Triclinic Y2Al3InN6 from first principles

Y2Al3InN6 was derived from GaAl2N3 (Cc) by replacing 25% of the Al by In in an ordered pattern, then replacing Ga by Y.

How was it computed?
We optimised the atoms and lattice with plane-wave PBEsol in VASP. We then ran the hybrid HSE06 (VASP) on the result. For comparison we relaxed it with the machine-learned potential PET-OMAD-S.

Computing times, on virtual CPUs of a shared Intel Xeon server
Method | k-points | One run
PBEsol (VASP) | 6×6×5 | 5.3 min on 2 CPUs
r2SCAN (VASP) | 6×6×5 | 5.9 min on 4 CPUs
TASK (VASP) | 6×6×5 | 25 min on 4 CPUs
HSE06 (VASP) | 4×4×3 | 31 min on 16 CPUs
PET-OMAD-S | n/a | under 1 s on 1 CPU
One run is the wall time to compute the 12-atom cell from scratch, at fixed geometry with those k-points, plus any analysis of its bands, orbitals and charges, which differs between methods.

Optical values are for the mean permittivity over polarisations, from direct transitions, broadened by 0.1 eV or more, and lack excitons, local fields and phonons. They have a k-mesh of their own (8×8×8), which can leave them a few per cent off. For HSE06 they come from the transitions of PBEsol, all moved by the difference between the direct gaps, which can jump by a few tenths of an eV where that gap changes its k-point or its bands. The onset of absorption is not the band gap. In tests on known crystals, it was typically 23% too low in PBEsol and 8% too low in r2SCAN, but 9% too high with the hybrid HSE06. In tests on transparent crystals, the index at 589 nm was typically 11% too high in PBEsol and 6% too high in r2SCAN, and 3 or 4% off with the hybrid HSE06.

Where are the atoms?
The crystal is triclinic (P1). Its primitive cell in POSCAR format:
Y2Al3InN6
1.0
2.9016 -5.1259 0.074
2.8724 5.1089 0.0842
-1.7793 0.0113 5.3718
N In Al Y
6 1 3 2
Direct
0.2626 0.0513 0.9055
0.0643 0.2363 0.3942
0.387 0.8363 0.3517
0.8838 0.4392 0.9024
0.501 0.6688 0.8558
0.6614 0.5315 0.3528
0.7388 0.2537 0.5011
0.2626 0.7502 0.9994
0.4098 0.5723 0.4974
0.5745 0.4222 0.9998
0.9153 0.0903 0.9929
0.0905 0.8995 0.4977

What does the calculation predict?
Band gap (eV): PBEsol gives 2.11, HSE06 gives 3.35
Formation energy (eV/atom): PBEsol gives −1.184, PET-OMAD-S gives −1.180
Volume per atom (Å³): PBEsol gives 13.35, PET-OMAD-S gives 13.35
Onset of strong absorption (10 per μm), in eV: PBEsol gives 3.25, HSE06 gives 4.34
Reflectance at 589 nm (%): PBEsol gives 21.9, HSE06 gives 17.7
Refractive index at 589 nm: PBEsol gives 2.76, HSE06 gives 2.45

In PBEsol the gap is indirect; the valence edge is mainly N p.

What is known of its stability?
At 0 K, PET-OMAD-S finds no imaginary vibration at the zone centre.